Relaxed structures: Ag2F5

In Ag2F5, one Ag atom in 8 (site 3 of 4) was replaced by Zn, Cd or Hg. All runs used one cell of 28 atoms, in which the atoms and the lattice relaxed.

Ag2F5 (P-1), relaxed in PBEsol (our DFT code):
{"group": "P-1", "cell": {"a": 5.918, "b": 5.929, "c": 7.445, "alpha": 69.28, "beta": 69.4, "gamma": 88.41}, "sites": [["Ag", "1a", 0, 0, 0], ["Ag", "1b", 0, 0, 0.5], ["Ag", "1e", 0.5, 0.5, 0], ["Ag", "1h", 0.5, 0.5, 0.5], ["F", "2i", 0.1164, 0.1185, 0.6931], ["F", "2i", 0.234, 0.7633, 0.9993], ["F", "2i", 0.2505, 0.2495, 0.25], ["F", "2i", 0.2648, 0.7355, 0.5014], ["F", "2i", 0.3841, 0.381, 0.8069]]}

Ag2F5 (P-1), relaxed in r2SCAN (our DFT code):
{"group": "P-1", "cell": {"a": 5.903, "b": 5.916, "c": 7.461, "alpha": 69.58, "beta": 69.71, "gamma": 89.23}, "sites": [["Ag", "1a", 0, 0, 0], ["Ag", "1b", 0, 0, 0.5], ["Ag", "1e", 0.5, 0.5, 0], ["Ag", "1h", 0.5, 0.5, 0.5], ["F", "2i", 0.1182, 0.1203, 0.6939], ["F", "2i", 0.2326, 0.7652, 0.9992], ["F", "2i", 0.2503, 0.2497, 0.25], ["F", "2i", 0.2667, 0.7341, 0.5012], ["F", "2i", 0.3822, 0.3794, 0.8061]]}

Ag2F5 (P-1), relaxed in HSE06 (our DFT code):
{"group": "P-1", "cell": {"a": 6.121, "b": 6.134, "c": 7.591, "alpha": 67.48, "beta": 67.59, "gamma": 87.71}, "sites": [["Ag", "1a", 0, 0, 0], ["Ag", "1b", 0, 0, 0.5], ["Ag", "1e", 0.5, 0.5, 0], ["Ag", "1h", 0.5, 0.5, 0.5], ["F", "2i", 0.1086, 0.1106, 0.701], ["F", "2i", 0.2226, 0.7758, 0.9992], ["F", "2i", 0.25, 0.25, 0.2501], ["F", "2i", 0.2773, 0.7242, 0.5009], ["F", "2i", 0.3915, 0.3893, 0.799]]}

Ag2F5 (P-1), relaxed in LDA (CP2K):
{"group": "P-1", "cell": {"a": 5.743, "b": 5.748, "c": 7.328, "alpha": 109.07, "beta": 109.11, "gamma": 90.24}, "sites": [["Ag", "1a", 0, 0, 0], ["Ag", "1b", 0, 0, 0.5], ["Ag", "1e", 0.5, 0.5, 0], ["Ag", "1h", 0.5, 0.5, 0.5], ["F", "2i", 0.1273, 0.1273, 0.311], ["F", "2i", 0.2401, 0.7609, 0.0001], ["F", "2i", 0.2487, 0.2488, 0.7519], ["F", "2i", 0.2612, 0.7403, 0.5006], ["F", "2i", 0.3724, 0.3745, 0.1894]]}

Zn substituting for Ag (site 3 of 4) in Ag2F5 (P-1), 1 in 8, relaxed in PBEsol (our DFT code):
28
Lattice="-2.3265 -2.9663 6.5728 2.7567 2.8932 6.2129 -6.1061 6.0018 0.4953" pbc="T T T"
F -1.892 1.26 1.458
F -3.463 3.752 1.937
F -5.533 5.863 2.325
Ag -1.419 1.482 3.32
Ag -4.472 4.483 3.568
F -2.696 0.121 3.851
F -2.911 5.867 4.011
F -3.411 3.103 4.81
F -0.946 1.705 5.183
F -5.481 5.214 5.199
Ag -0.33 5.811 6.399
Ag -2.313 -2.853 6.53
Ag 0.249 0.047 6.455
F -1.483 -1.055 6.554
F -3.682 1.053 6.66
Ag -2.851 2.851 6.683
F -2.007 4.646 6.664
F -4.181 7.213 6.685
F -4.825 4.16 8.122
F -0.089 0.919 8.216
F -2.347 2.647 8.591
F -3.277 5.992 9.338
F -2.468 -0.123 9.362
Zn -1.204 1.446 9.713
Ag -4.257 4.447 9.961
F -0.061 0.245 10.835
F -2.318 1.972 11.21
F -3.689 4.733 11.799

Zn substituting for Ag (site 3 of 4) in Ag2F5 (P-1), 1 in 8, relaxed in HSE06 (our DFT code):
28
Lattice="-2.32 -3.0332 6.5839 2.8161 2.915 6.2275 -6.3911 6.2827 0.4549" pbc="T T T"
F -1.938 1.359 1.479
F -3.83 3.818 1.896
F -5.754 6.239 2.205
Ag -1.474 1.541 3.317
Ag -4.669 4.682 3.544
F -2.668 0.115 3.781
F -2.875 5.971 3.806
F -3.585 3.126 4.883
F -1.01 1.723 5.154
F -5.509 5.547 5.192
F -1.374 -1.166 6.425
Ag -0.456 5.95 6.409
Ag -2.296 -2.873 6.527
Ag 0.324 0.047 6.451
F -2.076 4.644 6.569
Ag -2.972 2.922 6.69
F -4.447 7.635 6.746
F -3.894 1.215 6.792
F -4.9 4.404 8.114
F -0.198 0.845 8.204
F -2.362 2.732 8.526
F -2.6 -0.066 9.436
F -3.648 6.308 9.51
Zn -1.226 1.482 9.722
Ag -4.421 4.623 9.95
F -0.09 0.232 10.919
F -2.254 2.119 11.241
F -3.942 4.843 11.785

Cd substituting for Ag (site 3 of 4) in Ag2F5 (P-1), 1 in 8, relaxed in PBEsol (our DFT code):
28
Lattice="-2.281 -3.2088 6.6748 3.3138 2.8501 6.4043 -6.1622 5.7043 0.0778" pbc="T T T"
Ag -3.146 2.917 0.122
F -4.323 4.072 1.328
F -0.088 0.154 1.737
F -2.314 2.218 1.818
F 0.063 2.789 3.216
Ag -1.282 1.336 3.289
Ag -4.363 4.189 3.328
F -3.023 5.639 3.269
F -2.628 -0.116 3.362
F -5.704 2.738 3.387
F -0.25 0.455 4.761
F -2.477 2.518 4.842
F -4.404 4.305 5.329
F 1.961 1.465 6.253
F -1.035 -1.745 6.401
Ag -5.581 5.46 6.535
F -1.212 4.058 6.73
Ag -2.473 2.599 6.796
F -3.811 1.208 6.853
F -0.574 0.893 7.685
F -4.64 4.655 8.118
F -2.401 2.621 8.815
Cd -0.766 1.157 9.829
Ag -3.847 4.009 9.868
F -5.293 5.398 10.921
F -3.054 3.363 11.618
F -0.958 1.421 11.972
Ag 0.942 -0.285 12.862

Cd substituting for Ag (site 3 of 4) in Ag2F5 (P-1), 1 in 8, relaxed in r2SCAN (our DFT code):
28
Lattice="-2.3056 -3.2091 6.6981 3.3098 2.8794 6.4271 -6.1355 5.6876 0.1017" pbc="T T T"
Ag -3.135 2.908 0.134
F -4.301 4.054 1.351
F -0.064 0.133 1.725
F -2.302 2.207 1.827
F 0.061 2.791 3.234
Ag -1.283 1.339 3.307
F -3.012 5.638 3.296
F -2.626 -0.112 3.379
F -5.689 2.729 3.419
Ag -4.351 4.183 3.358
F -0.264 0.472 4.786
F -2.502 2.546 4.888
F -4.4 4.312 5.364
F 1.965 1.498 6.264
F -1.066 -1.746 6.415
Ag -5.566 5.458 6.581
Ag -2.477 2.606 6.839
F -1.22 4.06 6.777
F -3.805 1.216 6.896
F -0.579 0.903 7.713
F -4.626 4.654 8.156
F -2.386 2.609 8.859
Cd -0.781 1.175 9.869
Ag -3.848 4.018 9.92
F 0.825 -0.26 10.879
F -3.071 3.383 11.685
F -0.982 1.446 12.026
Ag 0.916 -0.256 12.9

Cd substituting for Ag (site 3 of 4) in Ag2F5 (P-1), 1 in 8, relaxed in LDA (CP2K):
28
Lattice="-2.2152 -3.2097 6.6936 3.3193 2.7796 6.4226 -5.8554 5.4124 -0.0189" pbc="T T T"
Ag -3.016 2.791 0.096
F -4.233 3.964 1.234
F -0.134 0.206 1.795
F -2.286 2.195 1.86
F 0.157 2.7 3.208
F -2.782 5.393 3.198
F -2.533 -0.209 3.341
Ag -1.188 1.246 3.274
F -5.449 2.511 3.332
Ag -4.116 3.952 3.265
F -0.09 0.296 4.689
F -2.241 2.285 4.754
F -3.998 3.94 5.295
F -3.868 6.763 6.272
F -6.761 3.637 6.412
Ag -5.215 5.112 6.433
F -1.043 3.92 6.68
F -3.686 1.057 6.812
Ag -2.317 2.445 6.75
F -0.56 0.861 7.621
F -4.336 4.371 8.07
F -2.218 2.449 8.819
Cd -0.636 1.031 9.832
Ag -3.563 3.737 9.823
F -4.909 5.025 10.827
F -2.791 3.102 11.576
F -0.711 1.2 12.044
Ag 1.046 -0.384 12.915

Hg substituting for Ag (site 3 of 4) in Ag2F5 (P-1), 1 in 8, relaxed in PBEsol (our DFT code):
28
Lattice="-2.2775 -3.2392 6.6668 3.3415 2.851 6.3954 -6.2282 5.7692 0.0572" pbc="T T T"
Ag -3.161 2.933 0.089
F -4.371 4.12 1.319
F -2.294 2.205 1.743
F -0.088 0.154 1.859
F 0.086 2.823 3.209
Ag -1.291 1.345 3.28
Ag -4.405 4.23 3.308
F -3.085 5.666 3.251
F -2.668 -0.133 3.351
F -5.726 2.794 3.366
F -2.494 2.537 4.701
F -0.288 0.486 4.816
F -4.439 4.339 5.298
F -4.201 7.188 6.409
F -0.977 -1.808 6.506
Ag -5.649 5.527 6.528
F -1.268 4.123 6.603
F -3.883 1.259 6.72
Ag -2.563 2.679 6.662
F -0.624 0.941 7.715
F -4.739 4.756 8.146
F -2.574 2.772 8.666
Hg -0.759 1.151 9.811
Ag -3.873 4.036 9.84
F -5.172 5.299 11.013
F -3.007 3.315 11.533
F -0.894 1.362 11.907
Ag 1.044 -0.377 12.96

Hg substituting for Ag (site 3 of 4) in Ag2F5 (P-1), 1 in 8, relaxed in r2SCAN (our DFT code):
28
Lattice="-2.303 -3.2396 6.6949 3.3411 2.8783 6.4226 -6.182 5.7279 0.0767" pbc="T T T"
Ag -3.134 2.908 0.097
F -4.332 4.083 1.342
F -2.268 2.183 1.746
F -0.055 0.123 1.849
F 0.084 2.813 3.229
Ag -1.286 1.342 3.299
Ag -4.377 4.206 3.337
F -3.057 5.642 3.277
F -2.656 -0.129 3.368
F -5.697 2.77 3.396
F -2.517 2.56 4.748
F -0.304 0.5 4.851
F -4.422 4.328 5.332
F -4.146 7.177 6.447
F -1.003 -1.819 6.528
F -1.266 4.113 6.649
Ag -5.62 5.503 6.577
Ag -2.557 2.676 6.706
F -3.872 1.262 6.764
F -0.635 0.951 7.743
F -4.713 4.737 8.19
F -2.543 2.745 8.713
Hg -0.767 1.161 9.857
Ag -3.858 4.025 9.896
F -5.173 5.305 11.078
F -3.003 3.313 11.601
F -0.898 1.371 11.971
Ag 1.023 -0.354 13.008

Hg substituting for Ag (site 3 of 4) in Ag2F5 (P-1), 1 in 8, relaxed in HSE06 (our DFT code):
28
Lattice="-2.4336 -3.2372 6.6352 3.3098 3.0258 6.3618 -6.4751 6.0422 0.2527" pbc="T T T"
Ag -3.264 3.044 0.169
F -4.393 4.193 1.518
F -2.294 2.184 1.709
F 0.032 0.042 1.761
F -0.092 2.882 3.234
Ag -1.4 1.458 3.312
F -2.707 0.033 3.391
Ag -4.637 4.479 3.439
F -3.354 5.888 3.388
F -5.921 3.069 3.49
F -0.506 0.731 4.916
F -2.832 2.873 4.864
F -4.881 4.765 5.36
F -1.183 -1.825 6.431
F -4.384 7.62 6.521
F -1.58 4.363 6.718
Ag -6.011 5.914 6.708
F -4.05 1.503 6.829
Ag -2.812 2.93 6.768
F -0.668 1.02 7.774
F -5.057 5.076 8.228
F -2.783 2.983 8.72
Hg -0.962 1.352 9.811
Ag -4.199 4.373 9.937
F -5.615 5.763 11.155
F -3.342 3.67 11.646
F -1.255 1.684 11.848
Ag -5.587 5.816 13.106

Hg substituting for Ag (site 3 of 4) in Ag2F5 (P-1), 1 in 8, relaxed in LDA (CP2K):
28
Lattice="-2.2262 -3.2262 6.6901 3.3277 2.7779 6.4089 -5.9244 5.4703 -0.0207" pbc="T T T"
Ag -3.017 2.795 0.064
F -4.257 3.955 1.236
F -2.245 2.156 1.788
F -0.066 0.17 1.9
F 0.166 2.752 3.215
F -2.833 5.42 3.182
F -2.577 -0.241 3.324
Ag -1.206 1.256 3.27
F -5.503 2.561 3.337
Ag -4.168 3.991 3.259
F -2.346 2.341 4.639
F -0.167 0.355 4.751
F -4.079 4.026 5.282
F 1.991 1.344 6.392
F -6.808 3.65 6.484
Ag -5.319 5.186 6.454
Ag -2.393 2.504 6.64
F -1.074 3.945 6.556
F -3.754 1.105 6.724
F -0.632 0.882 7.643
F -4.46 4.467 8.113
F -2.336 2.569 8.683
Hg -0.655 1.031 9.819
Ag -3.617 3.767 9.809
F -4.898 4.964 10.934
F -2.774 3.066 11.505
F -0.678 1.181 11.995
Ag 1.083 -0.442 12.998
